Relaxed structures: TiPtSe4

Sheets with different numbers of (100) layers were taken from layered TiPtSe4, stacked as in the bulk. Indices refer to the conventional cell of the ordered crystal (C2/m). Each sheet stands free in vacuum, and its atoms and in-plane lattice relaxed.

TiPtSe4 (C2/m), relaxed in HSE06+D3 (VASP):
{"group": "C2/m", "cell": {"a": 24.692, "b": 3.601, "c": 5.972, "beta": 102.42}, "sites": [["Pt", "4i", 0.126, 0.5, 0.6072], ["Se", "4i", 0.0549, 0.5, 0.2239], ["Se", "4i", 0.0711, 0, 0.7351], ["Se", "4i", 0.1796, 0.5, 0.0108], ["Se", "4i", 0.1913, 0, 0.5237], ["Ti", "4i", 0.1217, 0, 0.1701]]}

TiPtSe4 (C2/m), relaxed in rVV10 (our DFT code):
{"group": "C2/m", "cell": {"a": 24.417, "b": 3.688, "c": 6.117, "beta": 102.85}, "sites": [["Pt", "4i", 0.1259, 0.5, 0.6088], ["Se", "4i", 0.0526, 0.5, 0.2223], ["Se", "4i", 0.0688, 0, 0.7381], ["Se", "4i", 0.1817, 0.5, 0.0172], ["Se", "4i", 0.1943, 0, 0.5283], ["Ti", "4i", 0.122, 0, 0.1756]]}

TiPtSe4 (C2/m), relaxed in r2SCAN+D3(BJ) (our DFT code):
{"group": "C2/m", "cell": {"a": 24.409, "b": 3.619, "c": 6.005, "beta": 102.63}, "sites": [["Pt", "4i", 0.1259, 0.5, 0.6071], ["Se", "4i", 0.0539, 0.5, 0.2236], ["Se", "4i", 0.0699, 0, 0.7346], ["Se", "4i", 0.1807, 0.5, 0.0123], ["Se", "4i", 0.1926, 0, 0.5264], ["Ti", "4i", 0.1219, 0, 0.1711]]}

TiPtSe4 (C2/m), relaxed in optB88-vdW (CP2K):
{"group": "C2/m", "cell": {"a": 24.765, "b": 3.664, "c": 6.077, "beta": 102.54}, "sites": [["Pt", "4i", 0.1258, 0.5, 0.6076], ["Se", "4i", 0.0538, 0.5, 0.2232], ["Se", "4i", 0.0695, 0, 0.738], ["Se", "4i", 0.1807, 0.5, 0.0156], ["Se", "4i", 0.1928, 0, 0.5261], ["Ti", "4i", 0.1219, 0, 0.1737]]}

A sheet of TiPtSe4 (C2/m), 1 layer, relaxed in HSE06+D3 (VASP):
6
Lattice="3.5907 0 0 0 5.9649 0 0 0 16.371" pbc="T T F"
Se 1.795 1.064 6.529
Se 0 4.031 6.919
Ti 0 0.394 8.145
Pt 1.795 2.971 8.248
Se 1.795 5.095 9.548
Se 0 2.127 9.836

A sheet of TiPtSe4 (C2/m), 1 layer, relaxed in rVV10 (our DFT code):
6
Lattice="3.6595 0 0 0 6.0676 0 0 0 16.371" pbc="T T F"
Se 1.83 1.061 6.484
Se 0 4.115 6.881
Ti 0 0.421 8.143
Pt 1.83 3.008 8.246
Se 1.83 5.196 9.578
Se 0 2.152 9.892

A sheet of TiPtSe4 (C2/m), 1 layer, relaxed in r2SCAN+D3(BJ) (our DFT code):
6
Lattice="3.6043 0 0 0 5.9889 0 0 0 16.371" pbc="T T F"
Se 1.802 1.066 6.522
Se 0 4.048 6.906
Ti 0 0.4 8.147
Pt 1.802 2.978 8.246
Se 1.802 5.115 9.556
Se 0 2.139 9.848

A sheet of TiPtSe4 (C2/m), 1 layer, relaxed in optB88-vdW (CP2K):
6
Lattice="3.6382 0 0 0 6.0336 0 0 0 16.371" pbc="T T F"
Se 1.819 1.059 6.492
Se 0 4.092 6.881
Ti 0 0.413 8.145
Pt 1.819 2.989 8.246
Se 1.819 5.168 9.576
Se 0 2.142 9.885

A sheet of TiPtSe4 (C2/m), 2 layers, relaxed in HSE06+D3 (VASP):
12
Lattice="3.5948 0 0 0 5.9692 0 0 0 22.3857" pbc="T T F"
Se 1.797 1.038 6.45
Se 0 4.012 6.836
Ti 0 0.367 8.067
Pt 1.797 2.95 8.165
Se 1.797 5.072 9.465
Se 0 2.112 9.746
Se 1.797 1.211 12.64
Se 0 4.219 12.921
Pt 0 0.372 14.221
Ti 1.797 2.955 14.319
Se 1.797 5.28 15.549
Se 0 2.285 15.936

A sheet of TiPtSe4 (C2/m), 2 layers, relaxed in rVV10 (our DFT code):
12
Lattice="3.6738 0 0 0 6.0858 0 0 0 22.3857" pbc="T T F"
Se 1.837 1.041 6.466
Se 0 4.113 6.851
Ti 0 0.396 8.122
Pt 1.837 3.002 8.213
Se 1.837 5.185 9.554
Se 0 2.154 9.849
Se 1.837 1.234 12.537
Se 0 4.288 12.832
Pt 0 0.386 14.173
Ti 1.837 2.992 14.264
Se 1.837 5.36 15.535
Se 0 2.346 15.92

A sheet of TiPtSe4 (C2/m), 2 layers, relaxed in r2SCAN+D3(BJ) (our DFT code):
12
Lattice="3.611 0 0 0 5.9965 0 0 0 22.3857" pbc="T T F"
Se 1.805 1.041 6.501
Se 0 4.034 6.877
Ti 0 0.372 8.126
Pt 1.805 2.961 8.215
Se 1.805 5.095 9.53
Se 0 2.131 9.809
Se 1.805 1.207 12.577
Se 0 4.239 12.856
Pt 0 0.376 14.171
Ti 1.805 2.965 14.259
Se 1.805 5.3 15.509
Se 0 2.296 15.884

A sheet of TiPtSe4 (C2/m), 2 layers, relaxed in optB88-vdW (CP2K):
12
Lattice="3.6505 0 0 0 6.052 0 0 0 22.3857" pbc="T T F"
Se 1.825 1.045 6.426
Se 0 4.094 6.804
Ti 0 0.393 8.076
Pt 1.825 2.989 8.168
Se 1.825 5.164 9.505
Se 0 2.146 9.797
Se 1.825 1.222 12.589
Se 0 4.257 12.88
Pt 0 0.38 14.217
Ti 1.825 2.976 14.31
Se 1.825 5.327 15.581
Se 0 2.323 15.96

A sheet of TiPtSe4 (C2/m), 3 layers, relaxed in HSE06+D3 (VASP):
18
Lattice="3.5956 0 0 0 5.9687 0 0 0 28.2574" pbc="T T F"
Se 1.798 1.053 6.38
Se 0 4.027 6.766
Ti 0 0.382 7.996
Pt 1.798 2.965 8.094
Se 1.798 5.087 9.395
Se 0 2.128 9.675
Se 1.798 1.22 12.563
Se 0 4.218 12.849
Pt 0 0.374 14.143
Ti 1.798 2.958 14.247
Se 1.798 5.286 15.468
Se 0 2.283 15.861
Se 0 4.373 18.562
Se 1.798 1.364 18.958
Ti 1.798 3.698 20.173
Pt 0 0.309 20.283
Se 0 2.438 21.576
Se 1.798 5.426 21.868

A sheet of TiPtSe4 (C2/m), 3 layers, relaxed in rVV10 (our DFT code):
18
Lattice="3.6773 0 0 0 6.0969 0 0 0 28.2574" pbc="T T F"
Se 1.839 1.06 6.458
Se 0 4.136 6.843
Ti 0 0.411 8.112
Pt 1.839 3.024 8.203
Se 1.839 5.209 9.543
Se 0 2.173 9.835
Se 1.839 1.222 12.508
Se 0 4.268 12.81
Pt 0 0.362 14.141
Ti 1.839 2.978 14.235
Se 1.839 5.359 15.503
Se 0 2.321 15.893
Se 0 4.473 18.415
Se 1.839 1.425 18.812
Ti 1.839 3.818 20.069
Pt 0 0.33 20.173
Se 0 2.531 21.494
Se 1.839 5.556 21.81

A sheet of TiPtSe4 (C2/m), 3 layers, relaxed in r2SCAN+D3(BJ) (our DFT code):
18
Lattice="3.613 0 0 0 5.9989 0 0 0 28.2574" pbc="T T F"
Se 1.806 1.055 6.489
Se 0 4.049 6.864
Ti 0 0.385 8.113
Pt 1.806 2.976 8.201
Se 1.806 5.11 9.516
Se 0 2.145 9.794
Se 1.806 1.21 12.553
Se 0 4.229 12.838
Pt 0 0.37 14.144
Ti 1.806 2.962 14.24
Se 1.806 5.304 15.48
Se 0 2.286 15.862
Se 0 4.405 18.447
Se 1.806 1.379 18.836
Ti 1.806 3.729 20.066
Pt 0 0.317 20.172
Se 0 2.463 21.473
Se 1.806 5.466 21.769

A sheet of TiPtSe4 (C2/m), 3 layers, relaxed in optB88-vdW (CP2K):
18
Lattice="3.654 0 0 0 6.0592 0 0 0 28.2574" pbc="T T F"
Se 1.827 1.05 6.362
Se 0 4.102 6.739
Ti 0 0.396 8.01
Pt 1.827 2.997 8.102
Se 1.827 5.173 9.439
Se 0 2.153 9.728
Se 1.827 1.224 12.518
Se 0 4.251 12.814
Pt 0 0.372 14.146
Ti 1.827 2.976 14.24
Se 1.827 5.336 15.51
Se 0 2.315 15.89
Se 0 4.445 18.52
Se 1.827 1.415 18.908
Ti 1.827 3.785 20.167
Pt 0 0.322 20.272
Se 0 2.511 21.592
Se 1.827 5.52 21.902
